Relaxed structures: Cs2SnGeI6

A uniaxial stress strained Cs2SnGeI6 along [11-20]. Positive strain is tensile. Indices refer to the conventional cell of the ordered crystal (R3m). On the cubic axes of the simpler crystal in which Sn and Ge aren't told apart, [11-20] is of the type <110>. The atoms and the rest of the lattice relaxed, so that the only stress is the imposed one.

Cs2SnGeI6 (R3m), unstable to distortion according to a learned potential, relaxed in PBEsol (GPAW):
{"group": "R3m", "cell": {"a": 8.461, "c": 41.567}, "sites": [["Cs", "3a", 0, 0, 0.2467], ["Cs", "3a", 0, 0, 0.494], ["Cs", "3a", 0, 0, 0.7471], ["Cs", "3a", 0, 0, 0.9997], ["Ge", "3a", 0, 0, 0.119], ["Ge", "3a", 0, 0, 0.3733], ["I", "9b", 0.0093, 0.5047, 0.9998], ["I", "9b", 0.1669, 0.3337, 0.0804], ["I", "9b", 0.1673, 0.3347, 0.5805], ["I", "9b", 0.1722, 0.3444, 0.8278], ["Sn", "3a", 0, 0, 0.6236], ["Sn", "3a", 0, 0, 0.8689]]}

Cs2SnGeI6 (R3m), -2% uniaxial strain along [11-20], relaxed in PBEsol (GPAW):
{"group": "Cm", "cell": {"a": 14.723, "b": 8.291, "c": 14.775, "beta": 108.81}, "sites": [["Cs", "2a", 0.0002, 0, 0.0001], ["Cs", "2a", 0.2464, 0, 0.7392], ["Cs", "2a", 0.2471, 0.5, 0.2414], ["Cs", "2a", 0.4934, 0, 0.481], ["Ge", "2a", 0.1191, 0, 0.3556], ["Ge", "2a", 0.3737, 0, 0.1187], ["I", "2a", 0.2475, 0, 0.2416], ["I", "2a", 0.248, 0.5, 0.7416], ["I", "2a", 0.4959, 0, 0.9999], ["I", "2a", 0.4995, 0.5, 0.483], ["I", "4b", 0.2405, 0.2429, 0.4834], ["I", "4b", 0.2531, 0.2449, 0.0007], ["I", "4b", 0.4966, 0.2514, 0.7423], ["I", "4b", 0.4971, 0.2494, 0.2417], ["Sn", "2a", 0.1238, 0.5, 0.8698], ["Sn", "2a", 0.369, 0.5, 0.6057]]}

Cs2SnGeI6 (R3m), -1% uniaxial strain along [11-20], relaxed in PBEsol (GPAW):
{"group": "Cm", "cell": {"a": 14.688, "b": 8.376, "c": 14.729, "beta": 109.12}, "sites": [["Cs", "2a", 0.2466, 0, 0.7398], ["Cs", "2a", 0.247, 0.5, 0.2412], ["Cs", "2a", 0.4938, 0, 0.4816], ["Cs", "2a", 0.4999, 0.5, 0.9995], ["Ge", "2a", 0.119, 0, 0.3566], ["Ge", "2a", 0.3735, 0, 0.1198], ["I", "2a", 0.2473, 0, 0.2413], ["I", "2a", 0.2479, 0.5, 0.7416], ["I", "2a", 0.4953, 0, 0.9995], ["I", "2a", 0.4998, 0.5, 0.4832], ["I", "4b", 0.2412, 0.2424, 0.4832], ["I", "4b", 0.2526, 0.2439, 0.9999], ["I", "4b", 0.4968, 0.2511, 0.7418], ["I", "4b", 0.497, 0.2496, 0.2414], ["Sn", "2a", 0.1237, 0.5, 0.8707], ["Sn", "2a", 0.3689, 0.5, 0.6065]]}

Cs2SnGeI6 (R3m), +1% uniaxial strain along [11-20], relaxed in PBEsol (GPAW):
{"group": "Cm", "cell": {"a": 14.621, "b": 8.545, "c": 14.655, "beta": 109.71}, "sites": [["Cs", "2a", 0.0004, 0, 0.0012], ["Cs", "2a", 0.0057, 0.5, 0.5176], ["Cs", "2a", 0.253, 0, 0.7588], ["Cs", "2a", 0.2533, 0.5, 0.26], ["Ge", "2a", 0.1268, 0.5, 0.8799], ["Ge", "2a", 0.381, 0.5, 0.6429], ["I", "2a", 0.0051, 0.5, 0.0007], ["I", "2a", 0.2521, 0, 0.2584], ["I", "2a", 0.2527, 0.5, 0.7587], ["I", "2a", 0.4997, 0.5, 0.5164], ["I", "4b", 0.003, 0.2501, 0.7588], ["I", "4b", 0.0031, 0.2492, 0.2585], ["I", "4b", 0.2484, 0.2579, 0.001], ["I", "4b", 0.2578, 0.2589, 0.5164], ["Sn", "2a", 0.1311, 0, 0.3932], ["Sn", "2a", 0.3764, 0, 0.1289]]}

Cs2SnGeI6 (R3m), +2% uniaxial strain along [11-20], relaxed in PBEsol (GPAW):
{"group": "Cm", "cell": {"a": 14.589, "b": 8.63, "c": 14.62, "beta": 110.0}, "sites": [["Cs", "2a", 0.0006, 0, 0.0015], ["Cs", "2a", 0.0054, 0.5, 0.5173], ["Cs", "2a", 0.2528, 0, 0.7588], ["Cs", "2a", 0.2532, 0.5, 0.2601], ["Ge", "2a", 0.1271, 0.5, 0.8799], ["Ge", "2a", 0.3811, 0.5, 0.6428], ["I", "2a", 0.0052, 0.5, 0.0007], ["I", "2a", 0.2521, 0, 0.2583], ["I", "2a", 0.2526, 0.5, 0.7586], ["I", "2a", 0.4994, 0.5, 0.5161], ["I", "4b", 0.0031, 0.2498, 0.7589], ["I", "4b", 0.0031, 0.2494, 0.2585], ["I", "4b", 0.2489, 0.2589, 0.0015], ["I", "4b", 0.2573, 0.2594, 0.5161], ["Sn", "2a", 0.1312, 0, 0.3931], ["Sn", "2a", 0.3766, 0, 0.1289]]}

Cs2SnGeI6 (R3m), +2% uniaxial strain along [11-20], other dimensions held, relaxed in PBEsol (GPAW):
{"group": "Cm", "cell": {"a": 14.654, "b": 8.63, "c": 14.692, "beta": 109.42}, "sites": [["Cs", "2a", 0.0003, 0, 0.9997], ["Cs", "2a", 0.2466, 0, 0.7374], ["Cs", "2a", 0.2471, 0.5, 0.2421], ["Cs", "2a", 0.4937, 0, 0.4812], ["Ge", "2a", 0.1145, 0, 0.3537], ["Ge", "2a", 0.3679, 0, 0.116], ["I", "2a", 0.0023, 0, 0.4856], ["I", "2a", 0.2489, 0, 0.2429], ["I", "2a", 0.2504, 0.5, 0.7442], ["I", "2a", 0.4967, 0, 0.0013], ["I", "4b", 0.2437, 0.2419, 0.4846], ["I", "4b", 0.2521, 0.2413, 0.9997], ["I", "4b", 0.498, 0.2521, 0.2418], ["I", "4b", 0.498, 0.2508, 0.7425], ["Sn", "2a", 0.12, 0.5, 0.868], ["Sn", "2a", 0.366, 0.5, 0.6045]]}
